Relaxed structures: GeScSbSe4

A second layer was laid on a sheet of GeScSbSe4, in different stackings. The atoms and the in-plane lattice relaxed, and the threefold axis kept the layers from sliding.

A sheet of GeScSbSe4, relaxed in PBE+D3(BJ) (VASP):
7
Lattice="3.8686 0 0 -1.9343 3.3503 0 0 0 22.873" pbc="T T F"
Se 1.934 1.117 6.485
Ge 0 0 7.811
Se 0 2.234 9.533
Se 1.934 1.117 11.134
Sb 0 0 12.901
Sc 0 2.234 15.075
Se 1.934 1.117 16.379

A sheet of GeScSbSe4, two layers, parallel, Se over Sc, relaxed in PBE+D3(BJ) (VASP):
14
Lattice="3.8684 0 0 -1.9342 3.3502 0 0 0 35.7925" pbc="T T F"
Se 1.934 1.117 6.544
Ge 0 0 7.87
Se 0 2.233 9.589
Se 1.934 1.117 11.19
Sb 0 0 12.958
Sc 0 2.233 15.121
Se 1.934 1.117 16.418
Se 0 2.233 19.363
Ge 1.934 1.117 20.69
Se 0 0 22.401
Se 0 2.233 24.009
Sb 1.934 1.117 25.777
Sc 0 0 27.951
Se 0 2.233 29.255

A sheet of GeScSbSe4, two layers, parallel, Se over Se, relaxed in PBE+D3(BJ) (VASP):
14
Lattice="3.8641 0 0 -1.932 3.3464 0 0 0 36.4925" pbc="T T F"
Se 1.932 1.115 6.584
Ge 0 0 7.912
Se 0 2.231 9.634
Se 1.932 1.115 11.241
Sb 0 0 13.011
Sc 0 2.231 15.181
Se 1.932 1.115 16.487
Se 1.932 1.115 20.004
Ge 0 0 21.334
Se 0 2.231 23.048
Se 1.932 1.115 24.658
Sb 0 0 26.428
Sc 0 2.231 28.604
Se 1.932 1.115 29.911

A sheet of GeScSbSe4, two layers, turned 180°, Se over Sb, relaxed in PBE+D3(BJ) (VASP):
14
Lattice="3.8642 0 0 -1.9321 3.3465 0 0 0 35.7925" pbc="T T F"
Se 1.932 1.116 6.529
Ge 0 0 7.857
Se 0 2.231 9.577
Se 1.932 1.116 11.182
Sb 0 0 12.953
Sc 0 2.231 15.115
Se 1.932 1.116 16.423
Se 0 0 19.367
Ge 1.932 1.116 20.695
Se 0 2.231 22.404
Se 0 0 24.015
Sb 1.932 1.116 25.786
Sc 0 2.231 27.963
Se 0 0 29.269

A sheet of GeScSbSe4, two layers, turned 180°, Se over Se, relaxed in PBE+D3(BJ) (VASP):
14
Lattice="3.8649 0 0 -1.9325 3.3471 0 0 0 36.4925" pbc="T T F"
Se 1.932 1.116 6.604
Ge 0 0 7.932
Se 0 2.231 9.654
Se 1.932 1.116 11.258
Sb 0 0 13.027
Sc 0 2.231 15.196
Se 1.932 1.116 16.5
Se 1.932 1.116 19.986
Ge 0 2.231 21.316
Se 0 0 23.032
Se 1.932 1.116 24.641
Sb 0 2.231 26.41
Sc 0 0 28.587
Se 1.932 1.116 29.893
